Relaxed structures: CaSi

Films of CaSi with (001) faces were cut to different thicknesses. Each has the bulk's composition, and bare surfaces. The in-plane lattice was held at the bulk's, and all atoms relaxed.

The (001) surface of CaSi (Cmcm), 5.8 Å film, relaxed in PBEsol (Quantum ESPRESSO):
6
Lattice="5.7762 0.0012 0 -1.7326 4.1236 0 0 0 16.8657" pbc="T T F"
Ca 1.336 0.562 6.371
Si 4.3 1.807 6.497
Si -0.229 2.33 8.433
Ca 2.644 3.537 8.433
Si 4.3 1.807 10.369
Ca 1.336 0.562 10.494

The (001) surface of CaSi (Cmcm), 9.7 Å film, relaxed in PBEsol (Quantum ESPRESSO):
10
Lattice="5.7762 0.0012 0 -1.7326 4.1236 0 0 0 20.7314" pbc="T T F"
Ca 1.33 0.559 6.28
Si 4.306 1.809 6.422
Ca 2.661 3.544 8.347
Si -0.239 2.325 8.372
Ca 1.376 0.578 10.366
Si 4.283 1.799 10.366
Si -0.239 2.325 12.359
Ca 2.661 3.544 12.385
Si 4.306 1.809 14.309
Ca 1.33 0.559 14.452
